Relaxed structures: Rh8Pt

The outermost plane of Rh on both faces of a (110) film of Rh8Pt was replaced by Co, Ir or Au. The film has 18 atoms in its cell. They relaxed, at the in-plane lattice that an earlier step gave it.

A (110) film of Rh8Pt, about 11 Å thick ({100} on the underlying cubic axes), relaxed in PBEsol:
18
Lattice="3.7936 0 0 -1.8968 5.6942 0 0 0 22.5344" pbc="T T F"
Rh 0 0 6.586
Rh 1.897 1.911 6.592
Rh 0 3.784 6.592
Pt 1.897 0 8.426
Rh 0 1.916 8.41
Rh 1.897 3.778 8.41
Rh 0 0 10.335
Rh 1.897 1.913 10.32
Rh 0 3.781 10.32
Rh 1.897 0 12.199
Rh 0 1.913 12.215
Rh 1.897 3.781 12.215
Pt 0 0 14.109
Rh 1.897 1.916 14.124
Rh 0 3.778 14.124
Rh 1.897 0 15.948
Rh 0 1.911 15.942
Rh 1.897 3.784 15.942

A (110) film of Rh8Pt, about 11 Å thick ({100} on the underlying cubic axes), relaxed in r2SCAN:
18
Lattice="3.7936 0 0 -1.8968 5.6942 0 0 0 22.5344" pbc="T T F"
Rh 0 0 6.535
Rh 1.897 1.911 6.541
Rh 0 3.783 6.541
Pt 1.897 0 8.399
Rh 0 1.917 8.381
Rh 1.897 3.777 8.381
Rh 0 0 10.326
Rh 1.897 1.914 10.308
Rh 0 3.78 10.308
Rh 1.897 0 12.208
Rh 0 1.914 12.226
Rh 1.897 3.78 12.226
Pt 0 0 14.136
Rh 1.897 1.917 14.154
Rh 0 3.777 14.154
Rh 1.897 0 15.999
Rh 0 1.911 15.994
Rh 1.897 3.783 15.994

A (110) film of Rh8Pt, about 11 Å thick ({100} on the underlying cubic axes), with Co for the outermost Rh, spin-polarized, relaxed in PBEsol:
18
Lattice="3.7936 0 0 -1.8968 5.6942 0 0 0 22.3614" pbc="T T F"
Co 0 0 6.651
Co 1.897 1.919 6.656
Co 0 3.775 6.656
Pt 1.897 0 8.299
Rh 0 1.913 8.297
Rh 1.897 3.782 8.297
Rh 0 0 10.266
Rh 1.897 1.908 10.256
Rh 0 3.787 10.256
Rh 1.897 0 12.096
Rh 0 1.908 12.105
Rh 1.897 3.787 12.105
Pt 0 0 14.062
Rh 1.897 1.913 14.064
Rh 0 3.782 14.064
Co 1.897 0 15.711
Co 0 1.919 15.706
Co 1.897 3.775 15.706

A (110) film of Rh8Pt, about 11 Å thick ({100} on the underlying cubic axes), with Co for the outermost Rh, spin-polarized, relaxed in r2SCAN:
18
Lattice="3.7936 0 0 -1.8968 5.6942 0 0 0 22.3614" pbc="T T F"
Co 0 0 6.555
Co 1.897 1.921 6.56
Co 0 3.773 6.56
Pt 1.897 0 8.262
Rh 0 1.915 8.265
Rh 1.897 3.779 8.265
Rh 1.897 1.908 10.243
Rh 0 3.786 10.243
Rh 0 0 10.255
Rh 1.897 0 12.106
Rh 0 1.908 12.119
Rh 1.897 3.786 12.119
Pt 0 0 14.1
Rh 1.897 1.915 14.096
Rh 0 3.779 14.096
Co 1.897 0 15.806
Co 0 1.921 15.801
Co 1.897 3.773 15.801

A (110) film of Rh8Pt, about 11 Å thick ({100} on the underlying cubic axes), with Ir for the outermost Rh, relaxed in PBEsol:
18
Lattice="3.7936 0 0 -1.8968 5.6942 0 0 0 22.3614" pbc="T T F"
Ir 0 0 6.47
Ir 1.897 1.906 6.473
Ir 0 3.788 6.473
Pt 1.897 0 8.332
Rh 0 1.918 8.301
Rh 1.897 3.776 8.301
Rh 1.897 1.913 10.235
Rh 0 3.781 10.235
Rh 0 0 10.251
Rh 1.897 0 12.11
Rh 0 1.913 12.126
Rh 1.897 3.781 12.126
Pt 0 0 14.029
Rh 1.897 1.918 14.06
Rh 0 3.776 14.06
Ir 1.897 0 15.892
Ir 0 1.906 15.888
Ir 1.897 3.788 15.888

A (110) film of Rh8Pt, about 11 Å thick ({100} on the underlying cubic axes), with Ir for the outermost Rh, relaxed in r2SCAN:
18
Lattice="3.7936 0 0 -1.8968 5.6942 0 0 0 22.3614" pbc="T T F"
Ir 0 0 6.423
Ir 1.897 1.906 6.427
Ir 0 3.789 6.427
Pt 1.897 0 8.306
Rh 0 1.919 8.27
Rh 1.897 3.775 8.27
Rh 0 0 10.244
Rh 1.897 1.915 10.224
Rh 0 3.78 10.224
Rh 1.897 0 12.118
Rh 0 1.915 12.138
Rh 1.897 3.78 12.138
Pt 0 0 14.055
Rh 1.897 1.919 14.092
Rh 0 3.775 14.092
Ir 1.897 0 15.939
Ir 0 1.906 15.935
Ir 1.897 3.789 15.935

A (110) film of Rh8Pt, about 11 Å thick ({100} on the underlying cubic axes), with Au for the outermost Rh, relaxed in PBEsol:
18
Lattice="3.7936 0 0 -1.8968 5.6942 0 0 0 22.3614" pbc="T T F"
Au 0 0 6.244
Au 1.897 1.905 6.25
Au 0 3.79 6.25
Pt 1.897 0 8.36
Rh 0 1.916 8.378
Rh 1.897 3.778 8.378
Rh 1.897 1.912 10.24
Rh 0 3.783 10.24
Rh 0 0 10.251
Rh 1.897 0 12.11
Rh 0 1.912 12.122
Rh 1.897 3.783 12.122
Pt 0 0 14.001
Rh 1.897 1.916 13.984
Rh 0 3.778 13.984
Au 1.897 0 16.118
Au 0 1.905 16.112
Au 1.897 3.79 16.112

A (110) film of Rh8Pt, about 11 Å thick ({100} on the underlying cubic axes), with Au for the outermost Rh, relaxed in r2SCAN:
18
Lattice="3.7936 0 0 -1.8968 5.6942 0 0 0 22.3614" pbc="T T F"
Au 0 0 6.169
Au 1.897 1.904 6.172
Au 0 3.79 6.172
Pt 1.897 0 8.329
Rh 0 1.919 8.35
Rh 1.897 3.776 8.35
Rh 0 0 10.243
Rh 1.897 1.911 10.231
Rh 0 3.783 10.231
Rh 1.897 0 12.118
Rh 0 1.911 12.13
Rh 1.897 3.783 12.13
Pt 0 0 14.032
Rh 1.897 1.919 14.011
Rh 0 3.776 14.011
Au 1.897 0 16.192
Au 0 1.904 16.189
Au 1.897 3.79 16.189
